Relaxed structures: ZnGa2O4

In ZnGa2O4, a fraction x of the Ga atoms was replaced by Al. Every composition used one cell of 14 atoms with 4 of these sites, and the atoms and the lattice relaxed.

ZnGa2O4 (Fd-3m), relaxed in SCAN+rVV10 (VASP):
{"group": "Fd-3m", "origin": 2, "cell": {"a": 8.322}, "sites": [["Ga", "16d", 0, 0, 0.5], ["O", "32e", 0.0115, 0.0115, 0.7385], ["Zn", "8a", 0.125, 0.125, 0.125]]}

ZnGa2O4 (Fd-3m), relaxed in r2SCAN+D4 (our DFT code):
{"group": "Fd-3m", "origin": 2, "cell": {"a": 8.304}, "sites": [["Ga", "16d", 0, 0, 0.5], ["O", "32e", 0.0115, 0.0115, 0.7385], ["Zn", "8a", 0.125, 0.125, 0.125]]}

ZnGa2O4 (Fd-3m), relaxed in WC (SIESTA):
{"group": "Fd-3m", "origin": 2, "cell": {"a": 8.378}, "sites": [["Ga", "16d", 0, 0, 0.5], ["O", "32e", 0.0112, 0.0112, 0.7388], ["Zn", "8a", 0.125, 0.125, 0.125]]}

Zn2AlGa3O8 (R-3m), relaxed in r2SCAN+D4 (our DFT code):
{"group": "R-3m", "cell": {"a": 5.846, "c": 14.202}, "sites": [["Al", "3a", 0, 0, 0], ["Ga", "9d", 0, 0.5, 0.5], ["O", "6c", 0, 0, 0.2383], ["O", "18h", 0.036, 0.518, 0.7509], ["Zn", "6c", 0, 0, 0.3758]]}

ZnAlGaO4 (Imma), relaxed in SCAN+rVV10 (VASP):
{"group": "Imma", "cell": {"a": 5.75, "b": 5.822, "c": 8.203}, "sites": [["Al", "4c", 0.25, 0.25, 0.25], ["Ga", "4a", 0, 0, 0], ["O", "8h", 0, 0.0311, 0.2419], ["O", "8i", 0.2303, 0.25, 0.0181], ["Zn", "4e", 0, 0.25, 0.6261]]}

ZnAl2O4 (Fd-3m), relaxed in SCAN+rVV10 (VASP):
{"group": "Fd-3m", "origin": 2, "cell": {"a": 8.056}, "sites": [["Al", "16d", 0, 0, 0.5], ["O", "32e", 0.0142, 0.0142, 0.7358], ["Zn", "8a", 0.125, 0.125, 0.125]]}

ZnAl2O4 (Fd-3m), relaxed in WC (SIESTA):
{"group": "Fd-3m", "origin": 2, "cell": {"a": 8.113}, "sites": [["Al", "16d", 0, 0, 0.5], ["O", "32e", 0.0138, 0.0138, 0.7362], ["Zn", "8a", 0.125, 0.125, 0.125]]}
